Relaxed structures: AgCuAl6

One point defect at a time was put into AgCuAl6: Al vacancy; Cu-on-Al antisite; Al-on-Cu antisite. The perfect cell has 32 atoms. Its lattice was held, and the atoms relaxed.

A neutral Al vacancy in AgCuAl6 (Fm-3m), 32-atom cell, relaxed in r2SCAN (our DFT code):
{"group": "Cmmm", "cell": {"a": 11.223, "b": 11.223, "c": 7.936}, "sites": [["Ag", "4g", 0.2385, 0.5, 0], ["Ag", "4j", 0, 0.2466, 0.5], ["Al", "2a", 0, 0, 0], ["Al", "2c", 0, 0.5, 0.5], ["Al", "2d", 0, 0, 0.5], ["Al", "4e", 0.25, 0.25, 0], ["Al", "4f", 0.25, 0.25, 0.5], ["Al", "16r", 0.1212, 0.3747, 0.2431], ["Al", "16r", 0.1274, 0.1233, 0.2505], ["Cu", "4h", 0.2429, 0.5, 0.5], ["Cu", "4i", 0, 0.238, 0]]}

A neutral Al vacancy in AgCuAl6 (Fm-3m), 32-atom cell, relaxed in PBEsol (our DFT code):
{"group": "Cmmm", "cell": {"a": 11.223, "b": 11.223, "c": 7.936}, "sites": [["Ag", "4g", 0.2394, 0.5, 0], ["Ag", "4j", 0, 0.2468, 0.5], ["Al", "2a", 0, 0, 0], ["Al", "2c", 0, 0.5, 0.5], ["Al", "2d", 0, 0, 0.5], ["Al", "4e", 0.25, 0.25, 0], ["Al", "4f", 0.25, 0.25, 0.5], ["Al", "16r", 0.1205, 0.3751, 0.2409], ["Al", "16r", 0.1277, 0.1235, 0.2507], ["Cu", "4h", 0.2422, 0.5, 0.5], ["Cu", "4i", 0, 0.2379, 0]]}

A neutral Cu-on-Al antisite in AgCuAl6 (Fm-3m), 32-atom cell, relaxed in r2SCAN (our DFT code):
{"group": "Cmmm", "cell": {"a": 11.223, "b": 11.223, "c": 7.936}, "sites": [["Ag", "4g", 0.2474, 0.5, 0], ["Ag", "4j", 0, 0.2529, 0.5], ["Al", "2a", 0, 0, 0], ["Al", "2c", 0, 0.5, 0.5], ["Al", "2d", 0, 0, 0.5], ["Al", "4e", 0.25, 0.25, 0], ["Al", "4f", 0.25, 0.25, 0.5], ["Al", "16r", 0.1221, 0.3763, 0.2421], ["Al", "16r", 0.1261, 0.1251, 0.2505], ["Cu", "2b", 0, 0.5, 0], ["Cu", "4h", 0.2429, 0.5, 0.5], ["Cu", "4i", 0, 0.2485, 0]]}

A neutral Cu-on-Al antisite in AgCuAl6 (Fm-3m), 32-atom cell, relaxed in PBEsol (our DFT code):
{"group": "Cmmm", "cell": {"a": 11.223, "b": 11.223, "c": 7.936}, "sites": [["Ag", "4g", 0.2473, 0.5, 0], ["Ag", "4j", 0, 0.2532, 0.5], ["Al", "2a", 0, 0, 0], ["Al", "2c", 0, 0.5, 0.5], ["Al", "2d", 0, 0, 0.5], ["Al", "4e", 0.25, 0.25, 0], ["Al", "4f", 0.25, 0.25, 0.5], ["Al", "16r", 0.1219, 0.3764, 0.2412], ["Al", "16r", 0.1261, 0.1252, 0.2505], ["Cu", "2b", 0, 0.5, 0], ["Cu", "4h", 0.2423, 0.5, 0.5], ["Cu", "4i", 0, 0.2493, 0]]}

A neutral Al-on-Cu antisite in AgCuAl6 (Fm-3m), 32-atom cell, relaxed in r2SCAN (our DFT code):
{"group": "Pm-3m", "cell": {"a": 7.936}, "sites": [["Ag", "1b", 0.5, 0.5, 0.5], ["Ag", "3d", 0, 0, 0.5], ["Al", "1a", 0, 0, 0], ["Al", "12i", 0, 0.2539, 0.2539], ["Al", "12j", 0.2516, 0.2516, 0.5], ["Cu", "3c", 0, 0.5, 0.5]]}

A neutral Al-on-Cu antisite in AgCuAl6 (Fm-3m), 32-atom cell, relaxed in PBEsol (our DFT code):
{"group": "Pm-3m", "cell": {"a": 7.936}, "sites": [["Ag", "1b", 0.5, 0.5, 0.5], ["Ag", "3d", 0, 0, 0.5], ["Al", "1a", 0, 0, 0], ["Al", "12i", 0, 0.2545, 0.2545], ["Al", "12j", 0.2516, 0.2516, 0.5], ["Cu", "3c", 0, 0.5, 0.5]]}

A neutral Al-on-Cu antisite in AgCuAl6 (Fm-3m), 32-atom cell, relaxed in LDA (CP2K):
{"group": "Pm-3m", "cell": {"a": 7.854}, "sites": [["Ag", "1b", 0.5, 0.5, 0.5], ["Ag", "3d", 0, 0, 0.5], ["Al", "1a", 0, 0, 0], ["Al", "12i", 0, 0.2545, 0.2545], ["Al", "12j", 0.2516, 0.2516, 0.5], ["Cu", "3c", 0, 0.5, 0.5]]}
